Tetragonal In4SnPb3 from first principles

This crystal was built from InSn (I-4m2; itself made from Sn by substitution) by replacing 75% of the Sn by Pb in an ordered pattern.

The DFT code relaxed the cell in PBEsol, with the DFT code's soft PAW datasets, plane waves to 420 eV, Gaussian smearing of 0.1 eV. A copy was also relaxed with the machine-learned potential MACE-MPA-0.

Computing times, on virtual CPUs of a shared Intel Xeon (Granite Rapids) server
Method | k-points | One run
PBEsol | 8×8×8 | 3.6 min on 1 CPU
MACE-MPA-0 | n/a | under 1 s on 1 CPU
One run is the wall time to compute the 8-atom cell from scratch, at fixed geometry with those k-points, plus any analysis of its bands, orbitals and charges, which differs between methods.

A machine-learned potential finds that this structure, once disturbed, distorts and gains at least 53 meV per atom. The density of states is a broadened average over interpolated bands, and can be 20% or more from the value at the Fermi level itself.

data_In4SnPb3
_symmetry_space_group_name_H-M 'I-42m'
_symmetry_Int_Tables_number 121
_cell_length_a 8.414
_cell_length_b 8.414
_cell_length_c 6.387
_cell_angle_alpha 90
_cell_angle_beta 90
_cell_angle_gamma 90
loop_
_atom_site_label
_atom_site_fract_x
_atom_site_fract_y
_atom_site_fract_z
In1 0.2555 0.2555 0.4292
Pb1 0 0 0.5
Pb2 0 0.5 0.25
Sn1 0 0 0

Method | Formation energy (eV/atom) | Volume per atom (Å³) | Density of states within 0.4 eV of E_F (states/eV per atom)
PBEsol | 0.078 | 28.26 | 0.55
MACE-MPA-0 | 0.080 | 30.10 | n/a

It has no band gap in PBEsol, and the states at the Fermi level are mainly Pb p and In p.

At 0 K, MACE-MPA-0 finds a vibration that is very soft or unstable. In PBEsol it is unstable against its elements.